Orthorhombic Cd2OFCl from first principles

Cd2OFCl was derived from Pb2OFCl (Cmme) by replacing Pb by Cd.

We optimised the atoms and lattice with plane-wave PBE in VASP, keeping the symmetry. We then ran the hybrid HSE06@PBE (GPAW) on the result. For comparison we relaxed it with the machine-learned potential SevenNet-l3i5.

Computing times, on virtual CPUs of a shared server
Method | k-points | One run
PBE (VASP) | 5×5×4 | not given
HSE06@PBE (GPAW) | 3×3×2 | 4.8 min on 4 CPUs
SevenNet-l3i5 | n/a | under 1 s on 1 CPU
One run is the wall time to compute the 10-atom cell from scratch, at fixed geometry with those k-points, plus any analysis of its bands, orbitals and charges, which differs between methods.

An atom moved by 2.6 Å as the cell relaxed, so its bonds may not be those that it was built with.

The crystal is orthorhombic (Cmme). Its primitive cell in POSCAR format:
Cd2OFCl
1.0
-4.6943 -5.4543 0
7.1961 -0.0418 0
0 0 6.0142
O F Cl Cd
2 2 2 4
Direct
0.25 0.25 0
0.75 0.75 0
0.75 0.75 0.5
0.25 0.25 0.5
0.75 0.25 0.6447
0.25 0.75 0.3553
0.5697 0.4303 0.777
0.4303 0.5697 0.223
0.9303 0.0697 0.777
0.0697 0.9303 0.223

Cd has 1 Cl at 2.49, 2 F at 2.43 and 2 O at 2.22 Å.

Property | Method and value
Band gap (eV) | PBE gives 0.94, HSE06@PBE gives 2.35
Formation energy (eV/atom) | PBE gives −1.344, SevenNet-l3i5 gives −1.364
Volume per atom (Å³) | PBE gives 23.72, SevenNet-l3i5 gives 24.08
Bulk modulus (GPa) | SevenNet-l3i5 gives 38
Harmonic-mean electron mass (m_e) | PBE gives 0.283

In PBE the gap is direct; the valence edge is mainly O p; the conduction edge is mainly Cd s.

At 0 K, SevenNet-l3i5 finds it unstable, with imaginary vibration at the zone centre (down to 29i cm⁻¹).